Trigonal W3CrN4 from first principles

This crystal was modelled from W3MoN4 (P3m1; itself made from WN by substitution) by replacing Mo by Cr.

How was it computed?
Structure relaxed by PBE in the program VASP. Relaxed separately: the machine-learned potential PET-OMat-S.

Computing times, on virtual CPUs of a shared server
Method | k-points | One run
PBE (VASP) | 14×14×3 | 7.1 min on 2 CPUs
PET-OMat-S | n/a | under 1 s on 1 CPU
One run is the wall time to compute the 8-atom cell from scratch, at fixed geometry with those k-points, plus any analysis of its bands, orbitals and charges, which differs between methods.

The density of states is a broadened average over interpolated bands, and can be 20% or more from the value at the Fermi level itself. Bulk W3CrN4 was computed with parallel spins. At its relaxed geometry under PBE, one antiparallel start ends about 50 meV per magnetic atom higher, and no other order was tried.

Where are the atoms?
The crystal is trigonal (P3m1). Its primitive cell in fractional coordinates:
a, b, c = 2.969, 2.969, 12.163 Å; α, β, γ = 90°, 90°, 120°
N 0.3333 0.6667 0.992
N 0.6667 0.3333 0.7322
N 0.3333 0.6667 0.4689
N 0.6667 0.3333 0.2567
Cr 0.3333 0.6667 0.312
W 0.3333 0.6667 0.828
W 0.6667 0.3333 0.5686
W 0.6667 0.3333 0.0917

What is known of its stability?
At 0 K, PET-OMat-S finds it unstable against strain.

What does the calculation predict?
Method | Formation energy (eV/atom) | Spin moment per atom (μB) | Volume per atom (Å³) | Density of states at E_F (states/eV per atom)
PBE | −0.191 | 0.24 | 11.61 | 0.53
PET-OMat-S | −0.252 | n/a | 11.55 | n/a

It has no band gap in PBE.